Relaxed structures: Ti7CuAl6

In Ti7CuAl6, one Ti atom in 14 (site 2 of 4) was replaced by Mg, Zr or Mo. All runs used one cell of 28 atoms, in which the atoms and the lattice relaxed.

Ti7CuAl6 (P2/m), relaxed in r2SCAN:
{"group": "P2/m", "cell": {"a": 6.869, "b": 2.819, "c": 11.576, "beta": 100.12}, "sites": [["Al", "2m", 0.141, 0, 0.4277], ["Al", "2m", 0.2835, 0, 0.861], ["Al", "2m", 0.4256, 0, 0.2843], ["Cu", "1a", 0, 0, 0], ["Ti", "1h", 0.5, 0.5, 0.5], ["Ti", "2n", 0.0687, 0.5, 0.2099], ["Ti", "2n", 0.2179, 0.5, 0.6463], ["Ti", "2n", 0.3563, 0.5, 0.0716]]}

Ti7CuAl6 (P2/m), relaxed in PBEsol:
{"group": "P2/m", "cell": {"a": 6.824, "b": 2.801, "c": 11.506, "beta": 100.01}, "sites": [["Al", "2m", 0.1408, 0, 0.4279], ["Al", "2m", 0.2828, 0, 0.8616], ["Al", "2m", 0.4255, 0, 0.2843], ["Cu", "1a", 0, 0, 0], ["Ti", "1h", 0.5, 0.5, 0.5], ["Ti", "2n", 0.0688, 0.5, 0.2098], ["Ti", "2n", 0.2182, 0.5, 0.6468], ["Ti", "2n", 0.3562, 0.5, 0.0718]]}

Mg substituting for Ti (site 2 of 4) in Ti7CuAl6 (P2/m), 1 in 14, relaxed in r2SCAN:
28
Lattice="0 -5.6465 0 6.8903 0 -0.0194 -2.0834 2.8232 11.4292" pbc="T T T"
Cu 6.889 -5.638 -0.02
Cu 6.889 -2.832 -0.02
Ti 2.303 -1.412 0.779
Ti 2.302 -4.235 0.851
Al 4.636 -2.822 1.588
Al 4.636 -0.001 1.588
Ti 0.025 -4.235 2.414
Ti 0.04 -1.412 2.375
Al 2.333 -2.817 3.24
Al 2.333 -0.006 3.24
Ti 4.625 -4.235 3.996
Ti 4.667 -1.412 4.056
Al 0.068 -2.814 4.853
Al 0.068 -0.009 4.853
Ti 2.364 -1.412 5.676
Ti 2.415 1.412 5.71
Al 4.691 -2.805 6.515
Al 4.691 -0.018 6.515
Ti 0.146 -1.412 7.373
Mg 0.148 1.412 7.355
Al 2.497 -2.802 8.181
Al 2.497 -0.021 8.181
Ti 4.767 1.412 8.99
Ti 4.81 -1.412 9.054
Al 0.187 -2.816 9.853
Al 0.187 -0.007 9.853
Ti 2.491 -1.412 10.59
Ti 2.564 1.412 10.652

Mg substituting for Ti (site 2 of 4) in Ti7CuAl6 (P2/m), 1 in 14, relaxed in PBEsol:
28
Lattice="0 -5.614 0 6.8489 0 -0.015 -2.0638 2.807 11.3641" pbc="T T T"
Cu 0.002 -5.606 0.001
Cu 0.002 -2.815 0.001
Ti 2.292 -1.403 0.779
Ti 2.291 -4.21 0.852
Al 4.618 -2.805 1.576
Al 4.618 -0.002 1.576
Ti 0.029 -4.21 2.395
Ti 0.045 -1.403 2.358
Al 2.322 -2.8 3.223
Al 2.322 -0.007 3.223
Ti 4.601 -4.21 3.972
Ti 4.641 -1.403 4.035
Al 0.069 -2.799 4.824
Al 0.069 -0.008 4.824
Ti 2.352 -1.403 5.644
Ti 2.404 1.403 5.679
Al 4.665 -2.789 6.479
Al 4.665 -0.018 6.479
Ti 0.147 -1.403 7.335
Mg 0.15 1.403 7.317
Al 2.486 -2.786 8.138
Al 2.486 -0.021 8.138
Ti 4.739 1.403 8.943
Ti 4.783 -1.403 9.01
Al 0.185 -2.799 9.807
Al 0.185 -0.008 9.807
Ti 2.485 -1.403 10.532
Ti 2.555 1.403 10.591

Zr substituting for Ti (site 2 of 4) in Ti7CuAl6 (P2/m), 1 in 14, relaxed in r2SCAN:
28
Lattice="0 -5.6772 0 6.9008 0 -0.0053 -2.063 2.8386 11.4348" pbc="T T T"
Cu -0.002 -5.672 0.012
Cu -0.002 -2.843 0.012
Ti 2.316 -4.258 0.829
Ti 2.325 -1.419 0.833
Al 4.662 -2.841 1.581
Al 4.662 0.003 1.581
Ti 0.043 -4.258 2.396
Ti 0.039 -1.419 2.38
Al 2.349 -2.838 3.241
Al 2.349 -0.001 3.241
Ti 4.68 -4.258 4.047
Ti 4.649 -1.419 4.014
Al 0.089 -2.814 4.849
Al 0.089 -0.025 4.849
Ti 2.439 -4.258 5.674
Ti 2.403 -1.419 5.713
Al 4.717 -2.813 6.527
Al 4.717 -0.026 6.527
Ti 0.178 -1.419 7.397
Zr 0.168 1.419 7.393
Al 2.525 -2.816 8.186
Al 2.525 -0.022 8.186
Ti 4.816 -1.419 9.019
Ti 4.772 1.419 9.089
Al 0.17 -2.815 9.892
Al 0.17 -0.023 9.892
Ti 2.543 -1.419 10.622
Ti 2.501 1.419 10.602

Zr substituting for Ti (site 2 of 4) in Ti7CuAl6 (P2/m), 1 in 14, relaxed in PBEsol:
28
Lattice="0 -5.6388 0 6.856 0 0 -2.041 2.8194 11.3668" pbc="T T T"
Cu -0.002 -5.634 0.011
Cu -0.002 -2.824 0.011
Ti 2.302 -4.229 0.828
Ti 2.31 -1.41 0.832
Al 4.639 -2.822 1.57
Al 4.639 0.003 1.57
Ti 0.047 -4.229 2.381
Ti 0.043 -1.41 2.368
Al 2.337 -2.819 3.224
Al 2.337 -0.001 3.224
Ti 4.653 -4.229 4.022
Ti 4.621 -1.41 3.99
Al 0.089 -2.796 4.824
Al 0.089 -0.024 4.824
Ti 2.425 -4.229 5.643
Ti 2.389 -1.41 5.681
Al 4.692 -2.795 6.49
Al 4.692 -0.024 6.49
Ti 0.182 -1.41 7.358
Zr 0.172 1.41 7.352
Al 2.514 -2.799 8.141
Al 2.514 -0.021 8.141
Ti 4.792 -1.41 8.973
Ti 4.748 1.41 9.04
Al 0.172 -2.798 9.839
Al 0.172 -0.021 9.839
Ti 2.495 1.41 10.542
Ti 2.534 -1.41 10.56

Mo substituting for Ti (site 2 of 4) in Ti7CuAl6 (P2/m), 1 in 14, relaxed in r2SCAN:
28
Lattice="0 -5.6019 0 6.8575 0 0.0238 -2.0019 2.801 11.4013" pbc="T T T"
Ti 2.303 -4.201 0.825
Ti 2.301 -1.4 0.839
Al 4.647 -2.8 1.597
Al 4.647 -0.001 1.597
Ti 0.061 -4.201 2.407
Ti 0.059 -1.4 2.41
Al 2.349 -2.805 3.259
Al 2.349 0.004 3.259
Ti 4.649 -4.201 4.029
Ti 4.654 -1.4 4.05
Al 0.099 -2.815 4.897
Al 0.099 0.014 4.897
Ti 2.422 -1.4 5.723
Ti 2.411 1.4 5.726
Al 4.755 -2.817 6.535
Al 4.755 0.016 6.535
Ti 0.196 -1.4 7.374
Mo 0.203 1.4 7.383
Al 2.494 -2.81 8.178
Al 2.494 0.009 8.178
Ti 4.802 -1.4 9.015
Ti 4.816 1.4 9.004
Al 0.221 -2.807 9.819
Al 0.221 0.006 9.819
Ti 2.565 -1.4 10.604
Ti 2.545 1.4 10.597
Cu -2 0.009 11.387
Cu -2 2.792 11.387

Mo substituting for Ti (site 2 of 4) in Ti7CuAl6 (P2/m), 1 in 14, relaxed in PBEsol:
28
Lattice="0 -5.5631 0 6.8161 0 0.0328 -1.9746 2.7816 11.3398" pbc="T T T"
Ti 2.294 -4.172 0.825
Ti 2.289 -1.391 0.837
Al 4.626 -2.78 1.593
Al 4.626 -0.001 1.593
Ti 0.065 -4.172 2.39
Ti 0.062 -1.391 2.394
Al 2.338 -2.785 3.243
Al 2.338 0.003 3.243
Ti 4.623 -4.172 4.009
Ti 4.63 -1.391 4.036
Al 0.103 -2.794 4.871
Al 0.103 0.012 4.871
Ti 2.413 -1.391 5.695
Ti 2.402 1.391 5.7
Al 4.732 -2.796 6.508
Al 4.732 0.015 6.508
Ti 0.203 -1.391 7.337
Mo 0.209 1.391 7.343
Al 2.489 -2.79 8.14
Al 2.489 0.008 8.14
Ti 4.785 -1.391 8.981
Ti 4.799 1.391 8.963
Al 0.23 -2.788 9.773
Al 0.23 0.006 9.773
Ti 2.567 -1.391 10.554
Ti 2.554 1.391 10.555
Cu -1.971 0.007 11.324
Cu -1.971 2.775 11.324
